Computed properties of Re2S3Te (Pmn21)

This crystal was modelled from Mo2S3Te (Pmn21; itself made from MoS2 by substitution) by replacing Mo by Re.

We optimised the atoms and lattice with plane-wave rev-vdW-DF2 in VASP, keeping the symmetry.

Computing times, on virtual CPUs of a shared server
Method | k-points | One run
rev-vdW-DF2 (VASP) | 10×3×6 | 3.3 min on 8 CPUs
r2SCAN+rVV10 (VASP) | 10×3×6 | 7.6 min on 4 CPUs
One run is the wall time to compute the 12-atom cell from scratch, at fixed geometry with those k-points, plus any analysis of its bands, orbitals and charges, which differs between methods.

A machine-learned potential finds that this structure, once disturbed, distorts and gains at least 62 meV per atom. The density of states is a broadened average over interpolated bands, and can be 20% or more from the value at the Fermi level itself. The formation energy's elemental references include the S8 molecule.

Formation energy (eV/atom): rev-vdW-DF2 gives −0.237
Volume per atom (Å³): rev-vdW-DF2 gives 19.57
Density of states within 0.4 eV of E_F (states/eV per atom): rev-vdW-DF2 gives 0.79

It has no band gap in rev-vdW-DF2, and the states at the Fermi level are mainly Re d.

The crystal is orthorhombic (Pmn21). Its primitive cell in fractional coordinates:
a, b, c = 3.288, 12.946, 5.516 Å; α, β, γ = 90°, 90°, 90°
S 0.5 0.383 0.3307
S 0 0.1144 0.1676
S 0.5 0.6159 0.3326
S 0 0.3841 0.8326
S 0 0.617 0.8307
S 0.5 0.8856 0.6676
Re 0.5 0.0022 0.3334
Re 0 0.5009 0.1693
Re 0 0.9978 0.8334
Re 0.5 0.4991 0.6693
Te 0 0.8424 0.1665
Te 0.5 0.1576 0.6665